Computed properties of Ga2Al2B3N7 (Imm2)

The starting structure is that of GaN (F-43m), with 3/7 of the Ga replaced by B and 2/7 of the Ga replaced by Al in one ordered arrangement.

How was it computed?
Structure relaxed by r2SCAN in the program VASP. Also run on that structure: the hybrid HSE06 (VASP). Relaxed separately: PBEsol (VASP).

Computing times, on virtual CPUs of a shared Intel Xeon server
Method | k-points | One run
r2SCAN (VASP) | 8×8×8 | 4.9 min on 2 CPUs
PBEsol (VASP) | 8×8×8 | 3.9 min on 1 CPU
r2SCAN+rVV10 (VASP) | 8×8×8 | 8.5 min on 2 CPUs
TASK (VASP) | 8×8×8 | 3.3 min on 2 CPUs
DSH (VASP) | 5×5×5 | 20 min on 16 CPUs
HSE06 (VASP) | 5×5×5 | 19 min on 16 CPUs
One run is the wall time to compute the 14-atom cell from scratch, at fixed geometry with those k-points, plus any analysis of its bands, orbitals and charges, which differs between methods. One run of DSH (VASP) leaves out the run for its permittivity.

Where are the atoms?
data_Ga2Al2B3N7
_symmetry_space_group_name_H-M 'Imm2'
_symmetry_Int_Tables_number 44
_cell_length_a 2.85
_cell_length_b 2.855
_cell_length_c 29.538
_cell_angle_alpha 90
_cell_angle_beta 90
_cell_angle_gamma 90
loop_
_atom_site_label
_atom_site_fract_x
_atom_site_fract_y
_atom_site_fract_z
B1 0 0 0.424
B2 0 0 0.2821
B3 0 0 0.7238
N1 0 0.5 0.4531
N2 0.5 0 0.3954
N3 0 0.5 0.3102
N4 0.5 0 0.2529
N5 0 0.5 0.1955
N6 0.5 0 0.1106
N7 0 0.5 0.0321
Al1 0 0 0.9928
Al2 0 0 0.5717
Ga1 0 0 0.8529
Ga2 0 0 0.153

What does the calculation predict?
Band gap (eV): r2SCAN gives 3.05, HSE06 gives 3.76, PBEsol gives 2.34
Formation energy (eV/atom): r2SCAN gives −0.948, PBEsol gives −0.909
Volume per atom (Å³): r2SCAN gives 8.58, PBEsol gives 8.55
Mean static permittivity: PBEsol gives 10.4
Bulk modulus (GPa): PBEsol gives 255

In r2SCAN the gap is indirect; the valence edge is mainly N p. The hybrid DSH in the program VASP disagrees on the band gap, giving 5.09 eV.

What is known of its stability?
At 0 K, PBEsol finds no imaginary vibration at the zone centre.